Relaxed structures: Cd2GeSiN4

Biaxial strain was applied to Cd2GeSiN4 in the (001) plane. Positive strain is tensile. The atoms and the rest of the lattice relaxed, so that the only stress is the imposed one.

Cd2GeSiN4 (I-42m), -1.5% biaxial strain in the (001) plane, relaxed in r2SCAN (VASP):
{"group": "I-42m", "cell": {"a": 4.32, "c": 10.474}, "sites": [["Cd", "4d", 0, 0.5, 0.25], ["Ge", "2a", 0, 0, 0], ["N", "8i", 0.2382, 0.2382, 0.5943], ["Si", "2b", 0, 0, 0.5]]}

Cd2GeSiN4 (I-42m), -1.5% biaxial strain in the (001) plane, relaxed in PBEsol (GPAW):
{"group": "I-42m", "cell": {"a": 4.324, "c": 10.38}, "sites": [["Cd", "4d", 0, 0.5, 0.25], ["Ge", "2a", 0, 0, 0], ["N", "8i", 0.2383, 0.2383, 0.5964], ["Si", "2b", 0, 0, 0.5]]}

Cd2GeSiN4 (I-42m), +1.5% biaxial strain in the (001) plane, relaxed in r2SCAN (VASP):
{"group": "I-42m", "cell": {"a": 4.452, "c": 10.208}, "sites": [["Cd", "4d", 0, 0.5, 0.25], ["Ge", "2a", 0, 0, 0], ["N", "8i", 0.2381, 0.2381, 0.5936], ["Si", "2b", 0, 0, 0.5]]}

Cd2GeSiN4 (I-42m), +1.5% biaxial strain in the (001) plane, relaxed in PBEsol (GPAW):
{"group": "I-42m", "cell": {"a": 4.456, "c": 10.096}, "sites": [["Cd", "4d", 0, 0.5, 0.25], ["Ge", "2a", 0, 0, 0], ["N", "8i", 0.2384, 0.2384, 0.5957], ["Si", "2b", 0, 0, 0.5]]}

Cd2GeSiN4 (I-42m), +3% biaxial strain in the (001) plane, relaxed in r2SCAN (VASP):
{"group": "I-42m", "cell": {"a": 4.518, "c": 10.069}, "sites": [["Cd", "4d", 0, 0.5, 0.25], ["Ge", "2a", 0, 0, 0], ["N", "8i", 0.2381, 0.2381, 0.5933], ["Si", "2b", 0, 0, 0.5]]}

Cd2GeSiN4 (I-42m), +3% biaxial strain in the (001) plane, relaxed in PBEsol (GPAW):
{"group": "I-42m", "cell": {"a": 4.522, "c": 9.947}, "sites": [["Cd", "4d", 0, 0.5, 0.25], ["Ge", "2a", 0, 0, 0], ["N", "8i", 0.2384, 0.2384, 0.5953], ["Si", "2b", 0, 0, 0.5]]}

Cd2GeSiN4 (I-42m), +3% biaxial strain in the (001) plane, other dimensions held, relaxed in r2SCAN (VASP):
{"group": "I-42m", "cell": {"a": 4.518, "c": 10.344}, "sites": [["Cd", "4d", 0, 0.5, 0.25], ["Ge", "2a", 0, 0, 0], ["N", "8i", 0.2378, 0.2378, 0.5932], ["Si", "2b", 0, 0, 0.5]]}

Cd2GeSiN4 (I-42m), +3% biaxial strain in the (001) plane, other dimensions held, relaxed in PBEsol (GPAW):
{"group": "I-42m", "cell": {"a": 4.522, "c": 10.24}, "sites": [["Cd", "4d", 0, 0.5, 0.25], ["Ge", "2a", 0, 0, 0], ["N", "8i", 0.2382, 0.2382, 0.5952], ["Si", "2b", 0, 0, 0.5]]}
